Computed properties of TaMo3Se6Te2 (P3m1)

The starting structure is that of MoSe2 (P6_3/mmc), with 1/4 of the Mo replaced by Ta and 1/4 of the Se replaced by Te in one ordered arrangement.

We optimised the atoms and lattice with plane-wave r2SCAN+D3(BJ) in VASP, keeping the symmetry. We then ran the hybrid HSE06+D3(BJ) (VASP) and LDA (GPAW) on the result. For comparison we relaxed it with rev-vdW-DF2 (VASP).

Computing times, on virtual CPUs of a shared Intel Xeon server
Method | k-points | One run
r2SCAN+D3(BJ) (VASP) | 11×11×1 | not given
r2SCAN+D3(BJ) (GPAW) | 11×11×1 | 8.4 min on 8 CPUs
rev-vdW-DF2 (VASP) | 11×11×1 | not given
LDA (GPAW) | 11×11×1 | 5.7 min on 2 CPUs
LAK (VASP) | 11×11×1 | not given
mBEEF (VASP) | 11×11×1 | not given
HSE06+D3(BJ) (VASP) | 10×10×1 | not given
One run is the wall time to compute the 12-atom cell from scratch, at fixed geometry with those k-points, plus any analysis of its bands, orbitals and charges, which differs between methods. HSE06+D3(BJ) (VASP) takes its exact exchange from every second k-point along each axis.

r2SCAN+D3(BJ) tends to overstate a metal's moments. HSE06+D3(BJ) tends to make a metal's bands too wide and its moments too large, so a GGA is often nearer to measurement. The density of states is a broadened average over interpolated bands, and can be 20% or more from the value at the Fermi level itself. The spins were started parallel, and another order may lie lower.

The crystal is trigonal (P3m1). Its primitive cell in extended XYZ format, in Å:
12
Lattice="3.3955 0 0 -1.6977 2.9406 0 0 0 26.4756" pbc="T T T"
Se 1.698 0.98 11.548
Se 0 0 5.122
Se 1.698 0.98 8.294
Se 0 0 1.867
Se 1.698 0.98 21.411
Se 0 0 14.68
Mo 0 0 9.921
Mo 1.698 0.98 3.494
Mo 1.698 0.98 16.287
Te 1.698 0.98 25.02
Te 0 0 18.151
Ta 0 0 23.059

Formation energy (eV/atom): r2SCAN+D3(BJ) gives −0.639, rev-vdW-DF2 gives −0.565
Spin moment per atom (μB): r2SCAN+D3(BJ) gives 0.06, HSE06+D3(BJ) gives 0.06, rev-vdW-DF2 gives 0.03, LDA gives 0.00
Volume per atom (Å³): r2SCAN+D3(BJ) gives 22.03, rev-vdW-DF2 gives 22.00
Density of states within 0.4 eV of E_F (states/eV per atom): r2SCAN+D3(BJ) gives 0.21, HSE06+D3(BJ) gives 0.14, rev-vdW-DF2 gives 0.29, LDA gives 0.28

It has no band gap in r2SCAN+D3(BJ). It has none in HSE06+D3(BJ) either.